Hexagonal SbNbSe2Te2 from first principles

SbNbSe2Te2 was derived from BiNbSe2Te2 (P-6m2; itself made from MoTe2 by substitution) by replacing Bi by Sb.

VASP relaxed the cell in PBE+D3(BJ), with PBE PAW potentials (Se, Nb_sv, Sb, Te), a 450 eV cutoff, Gaussian smearing of 0.1 eV.

Computing times, on virtual CPUs of a shared server
Method | k-points | One run
PBE+D3(BJ) (VASP) | 12×12×3 | 3 min on 1 CPU
LAK (VASP) | 12×12×3 | 12 min on 2 CPUs
One run is the wall time to compute the 6-atom cell from scratch, at fixed geometry with those k-points, plus any analysis of its bands, orbitals and charges, which differs between methods.

A machine-learned potential finds that this structure, once disturbed, distorts and gains at least 66 meV per atom. The density of states is a broadened average over interpolated bands, and can be 20% or more from the value at the Fermi level itself.

The crystal is hexagonal (P-6m2). Its primitive cell in POSCAR format:
SbNbSe2Te2
1.0
3.4925 0 0
-1.7462 3.0246 0
0 0 13.8137
Se Nb Te Sb
2 1 2 1
Direct
0.3333 0.6667 0.8804
0.3333 0.6667 0.1196
0 0 0
0 0 0.3321
0 0 0.6679
0.3333 0.6667 0.5

Property | PBE+D3(BJ)
Formation energy (eV/atom) | −0.343
Volume per atom (Å³) | 24.32
Density of states at E_F (states/eV per atom) | 0.68

It has no band gap in PBE+D3(BJ), and the states at the Fermi level are mainly Nb d and Te p.